Relaxed structures: La2OS2

In La2OS2, one O atom in 6 was replaced by N, F or Cl. All runs used one cell of 30 atoms, in which the atoms and the lattice relaxed.

La2OS2 (Ibam), relaxed in r2SCAN:
{"group": "Ibam", "cell": {"a": 6.511, "b": 11.693, "c": 5.937}, "sites": [["La", "8j", 0.2111, 0.1077, 0], ["O", "4a", 0, 0, 0.25], ["S", "8j", 0.1638, 0.3551, 0]]}

La2OS2 (Ibam), relaxed in PBEsol:
{"group": "Ibam", "cell": {"a": 6.361, "b": 11.634, "c": 5.86}, "sites": [["La", "8j", 0.2112, 0.109, 0], ["O", "4a", 0, 0, 0.25], ["S", "8j", 0.1673, 0.3547, 0]]}

La2OS2 (Ibam), relaxed in r2SCAN+rVV10:
{"group": "Ibam", "cell": {"a": 6.434, "b": 11.714, "c": 5.916}, "sites": [["La", "8j", 0.2106, 0.1085, 0], ["O", "4a", 0, 0, 0.25], ["S", "8j", 0.1664, 0.3547, 0]]}

N substituting for O in La2OS2 (Ibam), 1 in 6, spin-polarized, relaxed in r2SCAN:
{"group": "C2", "cell": {"a": 8.834, "b": 11.684, "c": 13.589, "beta": 103.73}, "sites": [["La", "4c", 0.0579, 0.1442, 0.6566], ["La", "4c", 0.0581, 0.8575, 0.1535], ["La", "4c", 0.1082, 0.6423, 0.68], ["La", "4c", 0.1108, 0.3576, 0.1791], ["La", "4c", 0.2234, 0.6423, 0.9868], ["La", "4c", 0.2283, 0.3561, 0.4864], ["N", "2b", 0, 0.2503, 0.5], ["O", "2a", 0, 0.7508, 0], ["O", "4c", 0.1658, 0.7498, 0.834], ["O", "4c", 0.1687, 0.2495, 0.3314], ["S", "4c", 0.0256, 0.8949, 0.6393], ["S", "4c", 0.026, 0.1051, 0.1367], ["S", "4c", 0.1389, 0.3951, 0.6957], ["S", "4c", 0.1403, 0.6051, 0.1943], ["S", "4c", 0.1919, 0.3946, 0.9706], ["S", "4c", 0.1928, 0.6053, 0.4719]]}

N substituting for O in La2OS2 (Ibam), 1 in 6, spin-polarized, relaxed in PBEsol:
{"group": "C2", "cell": {"a": 8.625, "b": 11.657, "c": 13.389, "beta": 104.24}, "sites": [["La", "4c", 0.0583, 0.8592, 0.1535], ["La", "4c", 0.0583, 0.1406, 0.6558], ["La", "4c", 0.1084, 0.3592, 0.1788], ["La", "4c", 0.1093, 0.6423, 0.6807], ["La", "4c", 0.2218, 0.3574, 0.4858], ["La", "4c", 0.2236, 0.6412, 0.9866], ["N", "2b", 0, 0.244, 0.5], ["O", "2a", 0, 0.7506, 0], ["O", "4c", 0.1664, 0.2501, 0.3309], ["O", "4c", 0.1667, 0.7512, 0.8343], ["S", "4c", 0.0271, 0.8944, 0.6395], ["S", "4c", 0.0291, 0.1044, 0.138], ["S", "4c", 0.1361, 0.6044, 0.1929], ["S", "4c", 0.1362, 0.3965, 0.6936], ["S", "4c", 0.1926, 0.6065, 0.4748], ["S", "4c", 0.1953, 0.3955, 0.9723]]}

N substituting for O in La2OS2 (Ibam), 1 in 6, spin-polarized, relaxed in r2SCAN+rVV10:
{"group": "C2", "cell": {"a": 8.763, "b": 11.703, "c": 13.513, "beta": 104.14}, "sites": [["La", "4c", 0.0578, 0.8583, 0.1534], ["La", "4c", 0.0578, 0.1435, 0.6565], ["La", "4c", 0.1085, 0.6416, 0.6801], ["La", "4c", 0.111, 0.3583, 0.1792], ["La", "4c", 0.2231, 0.6415, 0.9866], ["La", "4c", 0.2281, 0.3569, 0.4863], ["N", "2b", 0, 0.2503, 0.5], ["O", "2a", 0, 0.7508, 0], ["O", "4c", 0.1658, 0.7499, 0.8339], ["O", "4c", 0.1685, 0.2495, 0.3315], ["S", "4c", 0.0274, 0.8953, 0.64], ["S", "4c", 0.0276, 0.1048, 0.1376], ["S", "4c", 0.1374, 0.3953, 0.6947], ["S", "4c", 0.1385, 0.6047, 0.1934], ["S", "4c", 0.1936, 0.3949, 0.9715], ["S", "4c", 0.1945, 0.6051, 0.4726]]}

F substituting for O in La2OS2 (Ibam), 1 in 6, relaxed in r2SCAN:
{"group": "C2", "cell": {"a": 8.776, "b": 11.715, "c": 13.493, "beta": 103.6}, "sites": [["F", "2b", 0, 0.25, 0.5], ["La", "4c", 0.0595, 0.8562, 0.1541], ["La", "4c", 0.0626, 0.1403, 0.6635], ["La", "4c", 0.1079, 0.3569, 0.1782], ["La", "4c", 0.1088, 0.6418, 0.6788], ["La", "4c", 0.224, 0.6414, 0.9866], ["La", "4c", 0.2353, 0.3636, 0.485], ["O", "2a", 0, 0.7496, 0], ["O", "4c", 0.1651, 0.2503, 0.3349], ["O", "4c", 0.1663, 0.7496, 0.8321], ["S", "4c", 0.0269, 0.1038, 0.1387], ["S", "4c", 0.0279, 0.8964, 0.6385], ["S", "4c", 0.1386, 0.6035, 0.1934], ["S", "4c", 0.1386, 0.3934, 0.6892], ["S", "4c", 0.1931, 0.3938, 0.9705], ["S", "4c", 0.1985, 0.6092, 0.47]]}

F substituting for O in La2OS2 (Ibam), 1 in 6, relaxed in PBEsol:
{"group": "C2", "cell": {"a": 8.621, "b": 11.637, "c": 13.294, "beta": 104.06}, "sites": [["F", "2b", 0, 0.25, 0.5], ["La", "4c", 0.0597, 0.8574, 0.1542], ["La", "4c", 0.0628, 0.1392, 0.6634], ["La", "4c", 0.1072, 0.3579, 0.1779], ["La", "4c", 0.1086, 0.6408, 0.6788], ["La", "4c", 0.2243, 0.6404, 0.9868], ["La", "4c", 0.235, 0.3645, 0.4852], ["O", "2a", 0, 0.7495, 0], ["O", "4c", 0.1651, 0.2503, 0.335], ["O", "4c", 0.1663, 0.7497, 0.8321], ["S", "4c", 0.0289, 0.1037, 0.1396], ["S", "4c", 0.0297, 0.8964, 0.6397], ["S", "4c", 0.1362, 0.6033, 0.1924], ["S", "4c", 0.1369, 0.3936, 0.6885], ["S", "4c", 0.1953, 0.3941, 0.9719], ["S", "4c", 0.2001, 0.6089, 0.4709]]}

F substituting for O in La2OS2 (Ibam), 1 in 6, relaxed in r2SCAN+rVV10:
{"group": "C2", "cell": {"a": 8.706, "b": 11.734, "c": 13.424, "beta": 104.05}, "sites": [["F", "2b", 0, 0.25, 0.5], ["La", "4c", 0.0593, 0.8568, 0.154], ["La", "4c", 0.0619, 0.1396, 0.6631], ["La", "4c", 0.1079, 0.3575, 0.1782], ["La", "4c", 0.1089, 0.6413, 0.679], ["La", "4c", 0.2238, 0.6408, 0.9865], ["La", "4c", 0.2343, 0.3642, 0.4847], ["O", "2a", 0, 0.7495, 0], ["O", "4c", 0.1652, 0.2503, 0.3349], ["O", "4c", 0.1662, 0.7496, 0.8321], ["S", "4c", 0.0287, 0.1035, 0.1394], ["S", "4c", 0.0292, 0.8965, 0.6394], ["S", "4c", 0.1367, 0.3937, 0.6883], ["S", "4c", 0.1369, 0.6032, 0.1927], ["S", "4c", 0.1948, 0.3942, 0.9715], ["S", "4c", 0.2004, 0.609, 0.4709]]}

Cl substituting for O in La2OS2 (Ibam), 1 in 6, relaxed in r2SCAN:
{"group": "C2", "cell": {"a": 9.02, "b": 11.536, "c": 13.733, "beta": 102.04}, "sites": [["Cl", "2b", 0, 0.2429, 0.5], ["La", "4c", 0.0553, 0.8551, 0.151], ["La", "4c", 0.0823, 0.1427, 0.6853], ["La", "4c", 0.1051, 0.3536, 0.1748], ["La", "4c", 0.1175, 0.6417, 0.6805], ["La", "4c", 0.2206, 0.6408, 0.9848], ["La", "4c", 0.2455, 0.8691, 0.5155], ["O", "2a", 0, 0.7507, 0], ["O", "4c", 0.1641, 0.2514, 0.331], ["O", "4c", 0.1686, 0.7485, 0.8327], ["S", "4c", 0.018, 0.1049, 0.1307], ["S", "4c", 0.0272, 0.9002, 0.6402], ["S", "4c", 0.1297, 0.6022, 0.1873], ["S", "4c", 0.1583, 0.3923, 0.7001], ["S", "4c", 0.179, 0.6109, 0.4602], ["S", "4c", 0.1904, 0.3898, 0.9701]]}

Cl substituting for O in La2OS2 (Ibam), 1 in 6, relaxed in PBEsol:
{"group": "C2", "cell": {"a": 8.854, "b": 11.457, "c": 13.514, "beta": 102.25}, "sites": [["Cl", "2b", 0, 0.2412, 0.5], ["La", "4c", 0.0551, 0.8564, 0.1513], ["La", "4c", 0.084, 0.1415, 0.6853], ["La", "4c", 0.1036, 0.3546, 0.1749], ["La", "4c", 0.1179, 0.6411, 0.6801], ["La", "4c", 0.2205, 0.6397, 0.9846], ["La", "4c", 0.2469, 0.8699, 0.515], ["O", "2a", 0, 0.7508, 0], ["O", "4c", 0.1626, 0.2512, 0.3316], ["O", "4c", 0.1692, 0.7491, 0.8325], ["S", "4c", 0.0194, 0.105, 0.1309], ["S", "4c", 0.0287, 0.8999, 0.6414], ["S", "4c", 0.1258, 0.6021, 0.1861], ["S", "4c", 0.1569, 0.3923, 0.6983], ["S", "4c", 0.1801, 0.6116, 0.4604], ["S", "4c", 0.1919, 0.3896, 0.9706]]}

Cl substituting for O in La2OS2 (Ibam), 1 in 6, relaxed in r2SCAN+rVV10:
{"group": "C2", "cell": {"a": 8.946, "b": 11.546, "c": 13.658, "beta": 102.3}, "sites": [["Cl", "2b", 0, 0.2419, 0.5], ["La", "4c", 0.0547, 0.8559, 0.1509], ["La", "4c", 0.0829, 0.1419, 0.6852], ["La", "4c", 0.1043, 0.3542, 0.175], ["La", "4c", 0.118, 0.6412, 0.6805], ["La", "4c", 0.2202, 0.6402, 0.9844], ["La", "4c", 0.2466, 0.8698, 0.5154], ["O", "2a", 0, 0.7507, 0], ["O", "4c", 0.1631, 0.2511, 0.3314], ["O", "4c", 0.169, 0.7489, 0.8325], ["S", "4c", 0.0193, 0.1048, 0.131], ["S", "4c", 0.0284, 0.9003, 0.641], ["S", "4c", 0.1271, 0.6019, 0.1864], ["S", "4c", 0.1569, 0.3925, 0.6991], ["S", "4c", 0.1797, 0.611, 0.4605], ["S", "4c", 0.1918, 0.3899, 0.9707]]}
